Relaxed structures: OsSbSe

Films of OsSbSe were cut with (001), (010) or (100) faces. Each has the bulk's composition, and bare surfaces. Indices refer to the conventional cell of the ordered crystal (P21/c). The in-plane lattice was held at the bulk's, and all atoms relaxed.

The (001) surface of OsSbSe (P21/c), 8.9 Å film, relaxed in PBEsol (VASP):
18
Lattice="6.3819 0 0 0 6.3067 0 0 0 20.4457" pbc="T T F"
Sb 5.206 5.388 6.698
Se 1.811 4.003 6.902
Os 4.027 3.171 7.16
Se 3.277 0.871 7.563
Os 1.039 6.182 7.657
Sb 6.369 2.271 7.944
Sb 3.918 4.061 9.543
Os 2.79 0.058 9.915
Se 0.527 5.473 9.863
Os 6.205 3.211 10.531
Se 2.086 2.319 10.583
Sb 5.077 0.908 10.903
Sb 2.626 5.425 12.502
Os 1.574 3.029 12.789
Se 5.718 4.025 12.883
Os 4.968 0.018 13.286
Se 0.802 0.849 13.543
Sb 3.789 2.234 13.747

The (010) surface of OsSbSe (P21/c), 9.5 Å film, relaxed in PBEsol (VASP):
18
Lattice="6.4246 0 0 -2.4962 5.8735 0 0 0 21.0285" pbc="T T F"
Se 3.452 1.996 6.437
Sb -1.457 5.144 6.446
Os 1.272 1.733 7.442
Os 2.756 4.057 7.534
Sb 5.292 0.815 8.139
Se 0.402 3.854 8.191
Sb 2.087 0.826 9.656
Se 3.65 3.84 9.684
Os 4.431 1.681 10.526
Os -0.503 4.192 10.503
Se 0.278 2.033 11.344
Sb 1.841 5.047 11.372
Se 3.527 2.019 12.838
Sb -1.363 5.058 12.889
Os 1.172 1.816 13.495
Os 2.656 4.14 13.586
Sb 5.385 0.729 14.582
Se 0.477 3.877 14.592

The (100) surface of OsSbSe (P21/c), 11.7 Å film, relaxed in PBEsol (VASP):
24
Lattice="6.3067 0 0 0 6.4246 0 0 0 23.0517" pbc="T T F"
Sb 2.268 2.091 6.598
Sb 0.886 5.303 6.598
Os 0.018 1.135 7.42
Os 3.136 4.347 7.42
Se 4.024 0.233 7.612
Se 5.436 3.445 7.612
Se 0.866 0.414 9.508
Se 2.287 3.627 9.508
Os 0.025 2.717 9.833
Os 3.129 5.929 9.833
Sb 4.005 1.846 10.674
Sb 5.455 5.058 10.674
Sb 0.852 2.798 12.378
Sb 2.301 6.011 12.378
Os 3.178 1.928 13.219
Os 6.282 5.14 13.219
Se 5.44 1.018 13.543
Se 4.02 4.23 13.543
Se 2.282 1.2 15.44
Se 0.871 4.412 15.44
Os 6.289 0.297 15.632
Os 3.171 3.51 15.632
Sb 5.421 2.554 16.454
Sb 4.039 5.766 16.454
